Crystal record: Cs2LiDyBr6 (P4/mmm)

This crystal was modelled from Rb2LiDyBr6 (I4/mmm) by rearranging the Li and Dy atoms into a pattern of space group P4/mmm, then replacing Rb by Cs.

Method
PBEsol: plane-wave DFT (our DFT code), gave the structure
HSE06: hybrid DFT (our DFT code), at the PBEsol geometry
PET-OMat-S: machine-learned potential, relaxed for itself

Computing times, on virtual CPUs of a shared AMD EPYC server
Method | k-points | One run
PBEsol (our DFT code) | 4×4×6 | 2.5 min on 1 CPU
r2SCAN (VASP) | 4×4×6 | not given
HSE06 (our DFT code) | 2×2×3 | 3.1 min on 2 CPUs
PET-OMat-S | n/a | under 1 s on 1 CPU
One run is the wall time to compute the 10-atom cell from scratch, at fixed geometry with those k-points, plus any analysis of its bands, orbitals and charges, which differs between methods.

The formation energy's elemental references include the Br2 molecule. PBEsol: Without U the 4f levels lie too near the Fermi level. HSE06: An open 4f shell can settle in one of several states, which need not be the lowest. Bulk Cs2LiDyBr6 was computed with parallel spins. At its relaxed geometry under PBEsol, the lower of two antiparallel starts ends within 15 meV per magnetic atom, so the true order is left open. A review of the runs doubts the band gap from HSE06 (our DFT code), as the run may have ended in a false, metastable or unconverged electronic or spin state.

Structure
The crystal is tetragonal (P4/mmm). Its primitive cell in POSCAR format:
Cs2LiDyBr6
1.0
-3.8579 3.8579 5.4559
3.8579 -3.8579 5.4559
3.9238 3.9238 0
Li Dy Br Cs
1 1 6 2
Direct
0 0 0
0.5 0.5 0
0.2502 0.2502 0
0.7498 0.7498 0
0 0 0.5
0.5 0.5 0.5
0.2502 0.7498 0
0.7498 0.2502 0
0.5 0 0.5
0 0.5 0.5

Properties
Band gap (eV): PBEsol gives 0.16, HSE06 gives 0.00
Formation energy (eV/atom): PBEsol gives −1.919, PET-OMat-S gives −1.937
Spin moment per atom (μB): PBEsol gives 0.50, HSE06 gives 0.50
Volume per atom (Å³): PBEsol gives 33.04, PET-OMat-S gives 35.92

The PBEsol gap is so narrow that the bands may be crossed or inverted. r2SCAN in the program VASP disagrees on the band gap, giving 0.89 eV.

Stability
At 0 K, PET-OMat-S finds it unstable, with imaginary vibration at the zone centre (down to 92i cm⁻¹).